Relaxed structures: Sr2PtIn6

Films of Sr2PtIn6 were cut with (0001) or (10-10) faces. Each has the bulk's composition, and bare surfaces. Indices refer to the conventional cell of the ordered crystal (P-3m1). The in-plane lattice was held at the bulk's, and all atoms relaxed.

Sr2PtIn6 (P-3m1), relaxed in r2SCAN:
{"group": "P-3m1", "cell": {"a": 6.618, "c": 6.215}, "sites": [["In", "6i", 0.1722, 0.3443, 0.689], ["Pt", "1a", 0, 0, 0], ["Sr", "2d", "1/3", "2/3", 0.1674]]}

Sr2PtIn6 (P-3m1), relaxed in PBEsol:
{"group": "P-3m1", "cell": {"a": 6.585, "c": 6.093}, "sites": [["In", "6i", 0.1731, 0.3462, 0.6904], ["Pt", "1a", 0, 0, 0], ["Sr", "2d", "1/3", "2/3", 0.1746]]}

The (0001) surface of Sr2PtIn6 (P-3m1), 12.6 Å film, relaxed in r2SCAN:
18
Lattice="6.6222 0 0 -3.3111 5.735 0 0 0 23.2897" pbc="T T F"
In 0 2.062 6.615
In -1.526 4.704 6.615
In 1.526 4.704 6.615
Sr 3.311 1.912 7.579
Pt 0 0 8.417
Sr 0 3.823 9.778
In 1.679 0.969 10.427
In 4.944 0.969 10.427
In 3.311 3.797 10.427
In 0 1.938 12.862
In -1.633 4.766 12.862
In 1.633 4.766 12.862
Sr 3.311 1.912 13.512
Pt 0 0 14.873
Sr 0 3.823 15.711
In 1.786 1.031 16.675
In 4.837 1.031 16.675
In 3.311 3.673 16.675

The (0001) surface of Sr2PtIn6 (P-3m1), 12.6 Å film, relaxed in PBEsol:
18
Lattice="6.5794 0 0 -3.2897 5.698 0 0 0 23.2897" pbc="T T F"
In 0 2.048 6.677
In -1.516 4.674 6.677
In 1.516 4.674 6.677
Sr 3.29 1.899 7.625
Pt 0 0 8.464
Sr 0 3.799 9.804
In 1.677 0.968 10.442
In 4.903 0.968 10.442
In 3.29 3.762 10.442
In 0 1.936 12.847
In -1.613 4.73 12.847
In 1.613 4.73 12.847
Sr 3.29 1.899 13.486
Pt 0 0 14.825
Sr 0 3.799 15.664
In 1.774 1.024 16.613
In 4.806 1.024 16.613
In 3.29 3.65 16.613

The (10-10) surface of Sr2PtIn6 (P-3m1), 11.2 Å film, relaxed in r2SCAN:
18
Lattice="6.6222 0 0 0 6.2089 0 0 0 22.4346" pbc="T T F"
In 3.311 4.255 6.432
Sr 0 5.022 6.359
In 1.627 1.866 7.225
In 4.995 1.866 7.225
Pt 3.311 0.011 8.41
In 1.566 4.248 9.27
In 5.057 4.248 9.27
Sr 0 1.049 10.28
In 3.311 2.004 10.269
In 0 4.205 12.166
Sr 3.311 5.16 12.155
In 1.745 1.961 13.164
In 4.877 1.961 13.164
Pt 0 6.198 14.025
In 1.684 4.343 15.21
In 4.938 4.343 15.21
In 0 1.954 16.003
Sr 3.311 1.187 16.075

The (10-10) surface of Sr2PtIn6 (P-3m1), 11.2 Å film, relaxed in PBEsol:
18
Lattice="6.5794 0 0 0 6.1004 0 0 0 22.4346" pbc="T T F"
Sr 0 4.927 6.405
In 3.29 4.196 6.463
In 1.599 1.841 7.244
In 4.981 1.841 7.244
Pt 3.29 0.032 8.423
In 1.555 4.189 9.291
In 5.025 4.189 9.291
Sr 0 1.06 10.28
In 3.29 1.967 10.311
In 0 4.133 12.123
Sr 3.29 5.04 12.155
In 1.735 1.911 13.143
In 4.844 1.911 13.143
Pt 0 6.068 14.012
In 1.691 4.259 15.19
In 4.888 4.259 15.19
Sr 3.29 1.173 16.03
In 0 1.904 15.972
